Relaxed structures: CdHgTe2

One point defect at a time was put into CdHgTe2: Hg vacancy (site 2 of 3); Te vacancy (site 6 of 6). The perfect cell has 36 atoms. Its lattice was held, and the atoms relaxed.

CdHgTe2 (Cm), relaxed in r2SCAN:
{"group": "Cm", "cell": {"a": 15.393, "b": 4.647, "c": 13.116, "beta": 115.22}, "sites": [["Cd", "2a", 0.333, 0, 0.6665], ["Cd", "2a", 0.4996, 0.5, 0.9999], ["Cd", "2a", 0.4998, 0.5, 0.4998], ["Hg", "2a", 0.1665, 0.5, 0.8328], ["Hg", "2a", 0.1669, 0.5, 0.3333], ["Hg", "2a", 0.3334, 0, 0.166], ["Te", "2a", 0.0002, 0.5, 0.1243], ["Te", "2a", 0.1661, 0, 0.9578], ["Te", "2a", 0.1664, 0, 0.4586], ["Te", "2a", 0.3334, 0.5, 0.2914], ["Te", "2a", 0.3335, 0.5, 0.7911], ["Te", "2a", 0.4991, 0, 0.6238]]}

CdHgTe2 (Cm), relaxed in PBEsol:
{"group": "Cm", "cell": {"a": 15.241, "b": 4.602, "c": 12.986, "beta": 115.22}, "sites": [["Cd", "2a", 0.0003, 0, 0.0005], ["Cd", "2a", 0.0004, 0, 0.5001], ["Cd", "2a", 0.167, 0.5, 0.3336], ["Hg", "2a", 0.1664, 0.5, 0.8338], ["Hg", "2a", 0.333, 0, 0.6665], ["Hg", "2a", 0.3337, 0, 0.1671], ["Te", "2a", 0.0009, 0.5, 0.3761], ["Te", "2a", 0.1666, 0, 0.7087], ["Te", "2a", 0.1667, 0, 0.209], ["Te", "2a", 0.3337, 0.5, 0.042], ["Te", "2a", 0.3339, 0.5, 0.5415], ["Te", "2a", 0.4996, 0, 0.8758]]}

A neutral Hg vacancy (site 2 of 3) in CdHgTe2 (Cm), 36-atom cell, relaxed in r2SCAN:
35
Lattice="7.6992 -6.968 0.0025 -7.6936 -6.9742 0.0001 5.5899 0 -11.8651" pbc="T T T"
Te 10.387 -6.969 -11.603
Te 2.802 -9.305 -11.393
Te 2.8 -4.639 -11.394
Hg 9.857 -4.769 -9.951
Hg 9.858 -9.169 -9.95
Hg 2.1 -6.972 -9.904
Te 7.019 -9.292 -9.404
Te -0.717 -6.973 -9.404
Te 7.017 -4.648 -9.405
Cd -1.383 -9.309 -7.897
Cd 6.317 -6.97 -7.891
Cd -1.385 -4.637 -7.898
Te 3.503 -11.609 -7.404
Te 3.496 -6.971 -7.393
Te 3.499 -2.333 -7.405
Cd 10.484 -6.968 -5.918
Cd 2.836 -9.304 -5.838
Cd 2.834 -4.638 -5.839
Te 0 -9.271 -5.404
Te 7.687 -6.969 -5.39
Te -0.002 -4.673 -5.405
Hg 6.84 -9.346 -3.929
Hg 6.838 -4.592 -3.93
Hg -0.655 -6.972 -3.731
Te -3.491 -6.973 -3.429
Te 4.128 -9.076 -3.324
Te 4.126 -4.864 -3.325
Hg 3.516 -11.501 -2.074
Hg 3.512 -2.439 -2.075
Te 0.697 -11.612 -1.483
Te 0.979 -6.971 -1.486
Te 0.693 -2.33 -1.485
Cd 0.02 -9.208 -0.062
Cd 0.018 -4.735 -0.063
Cd 7.611 -6.968 -0.002

A neutral Hg vacancy (site 2 of 3) in CdHgTe2 (Cm), 36-atom cell, relaxed in PBEsol:
35
Lattice="7.6234 -6.9006 0.0024 -7.6178 -6.9068 0.0003 5.535 0 -11.7475" pbc="T T T"
Te 10.253 -6.902 -11.525
Te 2.787 -9.212 -11.286
Te 2.785 -4.598 -11.287
Hg 9.762 -9.089 -9.86
Hg 9.761 -4.715 -9.861
Hg 2.075 -6.905 -9.805
Te 6.952 -9.201 -9.315
Te -0.716 -6.906 -9.315
Te 6.95 -4.604 -9.316
Cd -1.372 -9.22 -7.818
Cd 6.249 -6.903 -7.814
Cd -1.374 -4.592 -7.819
Te 3.464 -11.494 -7.332
Te 3.456 -6.904 -7.314
Te 3.46 -2.314 -7.334
Cd -4.854 -6.907 -5.857
Cd 2.809 -9.215 -5.765
Cd 2.807 -4.592 -5.765
Te -0.004 -9.192 -5.345
Te 7.611 -6.902 -5.334
Te -0.006 -4.617 -5.346
Hg 6.765 -9.242 -3.882
Hg 6.763 -4.562 -3.883
Hg -0.632 -6.905 -3.709
Te -3.445 -6.906 -3.391
Te 4.072 -8.953 -3.261
Te 4.07 -4.853 -3.262
Hg 3.48 -11.39 -2.052
Hg 3.477 -2.416 -2.054
Te 0.689 -11.501 -1.466
Te 1.027 -6.904 -1.491
Te 0.685 -2.306 -1.468
Cd 0.033 -9.105 -0.073
Cd 0.031 -4.703 -0.073
Cd 7.513 -6.901 -0.002

A neutral Te vacancy (site 6 of 6) in CdHgTe2 (Cm), 36-atom cell, relaxed in r2SCAN:
35
Lattice="7.6992 -6.968 0.0025 -7.6936 -6.9742 0.0001 5.5899 0 -11.8651" pbc="T T T"
Cd 5.583 -9.375 -11.855
Cd 5.605 -13.752 -11.838
Cd 5.602 -4.576 -11.827
Te 2.762 -9.215 -11.368
Te 10.467 -6.921 -11.404
Te 2.801 -4.58 -11.243
Hg 2.127 -11.585 -9.955
Hg 9.818 -9.16 -9.838
Hg 2.055 -6.956 -9.805
Te 6.983 -9.239 -9.336
Te -0.754 -6.893 -9.32
Te 6.992 -4.504 -9.333
Cd 6.072 -6.867 -8.176
Cd 6.269 -11.536 -7.818
Cd -1.387 -9.169 -7.731
Te 3.455 -11.484 -7.388
Te 3.43 -6.877 -7.272
Te 3.447 -2.253 -7.308
Cd -4.558 -6.848 -5.882
Cd 2.642 -9.22 -5.83
Cd 2.811 -4.535 -5.685
Hg 7.752 -6.182 -5.563
Te -0.016 -4.697 -5.352
Te -0.092 -9.524 -5.279
Hg -0.791 -7.167 -3.961
Te 4.533 -4.635 -3.485
Hg -0.96 -2.836 -3.497
Te 4.058 -9.199 -3.341
Te -3.562 -6.817 -3.291
Hg 3.577 -2.399 -2.146
Hg 3.328 -6.655 -2.029
Te 0.496 -11.58 -1.665
Hg 3.24 -11.409 -1.64
Te 0.604 -6.944 -1.419
Te 0.764 -2.238 -1.397

A neutral Te vacancy (site 6 of 6) in CdHgTe2 (Cm), 36-atom cell, relaxed in PBEsol:
35
Lattice="7.6234 -6.9006 0.0024 -7.6178 -6.9068 0.0003 5.535 0 -11.7475" pbc="T T T"
Cd 5.544 -13.612 -11.722
Cd 5.541 -9.285 -11.742
Cd 5.523 -4.562 -11.714
Te 10.365 -6.86 -11.265
Te 2.746 -9.127 -11.247
Te 2.749 -4.549 -11.164
Hg 2.081 -11.467 -9.835
Hg 9.699 -9.109 -9.738
Hg 2.055 -6.878 -9.699
Te 6.902 -9.143 -9.233
Te -0.737 -6.836 -9.232
Te 6.906 -4.448 -9.246
Cd 6.073 -6.788 -8.004
Cd 6.214 -11.437 -7.749
Cd -1.397 -9.076 -7.647
Te 3.425 -11.361 -7.318
Te 3.412 -6.803 -7.193
Te 3.394 -2.228 -7.232
Cd 2.614 -9.122 -5.78
Cd -4.628 -6.769 -5.832
Hg 7.717 -5.794 -5.62
Cd 2.802 -4.492 -5.613
Te -0.004 -4.693 -5.305
Te -0.101 -9.453 -5.212
Hg -0.785 -7.083 -3.877
Hg -0.941 -2.844 -3.469
Te 4.531 -4.58 -3.446
Te 4.014 -9.136 -3.312
Te -3.551 -6.797 -3.28
Hg 3.516 -2.408 -2.066
Hg 3.381 -6.633 -2.001
Te 0.465 -11.468 -1.678
Hg 3.209 -11.382 -1.707
Te 0.643 -6.889 -1.41
Te 0.743 -2.228 -1.364
